Relaxed structures: Cd3ZnSe4

Films of Cd3ZnSe4 with (010) faces were cut to different thicknesses. Each has the bulk's composition, and bare surfaces. Indices refer to the conventional cell of the ordered crystal (Cm). On the hexagonal axes of the simpler crystal in which Zn and Cd aren't told apart, (010) is of the type {11-20}. The in-plane lattice was held at the bulk's, and all atoms relaxed.

The (010) surface of Cd3ZnSe4 (Cm), 4.2 Å film, relaxed in PBEsol (Quantum ESPRESSO):
16
Lattice="13.8433 0.0008 0 -0.0216 7.3192 0 0 0 15.1079" pbc="T T F"
Se 12.838 1.19 5.988
Se 2.58 6.237 6.349
Se 9.355 6.032 6.396
Se 5.829 1.17 6.481
Cd 10.537 0.906 7.111
Cd 0.105 6.453 7.056
Zn 3.591 0.887 7.269
Cd 7.015 6.406 7.419
Cd 0.104 2.746 7.689
Zn 10.502 4.547 7.839
Cd 3.605 4.565 7.997
Cd 7.038 2.793 8.052
Se 12.739 4.83 8.627
Se 2.444 2.372 8.712
Se 9.512 2.578 8.759
Se 5.906 4.849 9.12

The (010) surface of Cd3ZnSe4 (Cm), 6.3 Å film, relaxed in PBEsol (Quantum ESPRESSO):
24
Lattice="13.8433 0.0008 0 -0.0216 7.3192 0 0 0 17.2159" pbc="T T F"
Se 5.855 1.294 6.333
Se 12.965 1.483 6.256
Se 2.593 6.028 6.343
Se 9.543 5.894 6.45
Cd 10.569 0.89 6.927
Cd 7.081 6.451 6.891
Cd 0.146 6.552 6.901
Zn 3.645 0.739 7.013
Se 2.573 2.252 8.608
Cd 6.729 2.314 8.608
Cd 13.684 2.423 8.608
Se 9.419 2.559 8.608
Se 5.941 4.84 8.608
Cd 3.278 4.865 8.608
Zn 10.214 4.968 8.608
Se 12.762 4.956 8.608
Zn 3.645 0.739 10.203
Cd 10.569 0.89 10.289
Cd 7.081 6.451 10.325
Cd 0.146 6.552 10.315
Se 9.543 5.894 10.766
Se 5.855 1.294 10.883
Se 2.593 6.028 10.873
Se 12.965 1.483 10.96

The (010) surface of Cd3ZnSe4 (Cm), 8.4 Å film, relaxed in PBEsol (Quantum ESPRESSO):
32
Lattice="13.8433 0.0008 0 -0.0216 7.3192 0 0 0 19.3238" pbc="T T F"
Se 12.971 1.374 6.112
Se 5.868 1.272 6.331
Se 2.615 6.116 6.336
Se 9.532 5.921 6.487
Cd 10.637 0.868 7.029
Cd 0.163 6.526 6.988
Zn 3.679 0.782 7.116
Cd 7.11 6.493 7.085
Cd 13.786 2.429 8.348
Cd 6.782 2.391 8.497
Cd 3.335 4.886 8.511
Zn 10.265 4.89 8.543
Se 9.445 2.539 8.63
Se 12.78 4.879 8.594
Se 2.608 2.313 8.663
Se 5.968 4.881 8.77
Se 12.901 1.222 10.554
Se 5.869 1.219 10.729
Se 9.519 5.973 10.661
Se 2.512 6.198 10.694
Zn 3.354 1.23 10.781
Cd 10.268 1.227 10.813
Cd 13.693 6.051 10.826
Cd 6.853 6.088 10.975
Cd 0.199 2.833 12.239
Zn 10.59 4.442 12.207
Cd 7.096 2.866 12.336
Cd 3.704 4.528 12.295
Se 2.621 2.261 12.837
Se 9.547 2.456 12.988
Se 12.779 4.932 12.993
Se 6.039 5.033 13.212

The (010) surface of Cd3ZnSe4 (Cm), 10.5 Å film, relaxed in PBEsol (Quantum ESPRESSO):
40
Lattice="13.8433 0.0008 0 -0.0216 7.3192 0 0 0 21.4317" pbc="T T F"
Se 13.026 1.431 6.2
Se 5.862 1.299 6.306
Se 2.632 6.076 6.348
Se 9.585 5.941 6.512
Cd 10.673 0.896 7.025
Cd 0.192 6.539 6.973
Cd 7.14 6.523 6.962
Zn 3.689 0.753 7.1
Cd 6.784 2.363 8.512
Cd 13.803 2.421 8.491
Cd 3.337 4.858 8.549
Se 9.444 2.58 8.588
Se 5.974 4.855 8.574
Zn 10.281 4.927 8.601
Se 12.785 4.883 8.559
Se 2.628 2.283 8.671
Zn 3.403 1.145 10.716
Se 5.888 1.175 10.716
Cd 10.267 1.261 10.716
Se 12.914 1.284 10.716
Cd 6.886 6.041 10.716
Se 9.547 6.002 10.716
Se 2.509 6.148 10.716
Cd 13.694 6.091 10.716
Se 2.628 2.283 12.761
Se 9.444 2.58 12.844
Zn 10.281 4.927 12.83
Cd 6.784 2.363 12.92
Cd 13.803 2.421 12.941
Cd 3.337 4.858 12.883
Se 5.974 4.855 12.858
Se 12.785 4.883 12.873
Zn 3.689 0.753 14.331
Cd 10.673 0.896 14.407
Cd 0.192 6.539 14.459
Cd 7.14 6.523 14.47
Se 9.585 5.941 14.92
Se 5.862 1.299 15.126
Se 2.632 6.076 15.084
Se 13.026 1.431 15.232
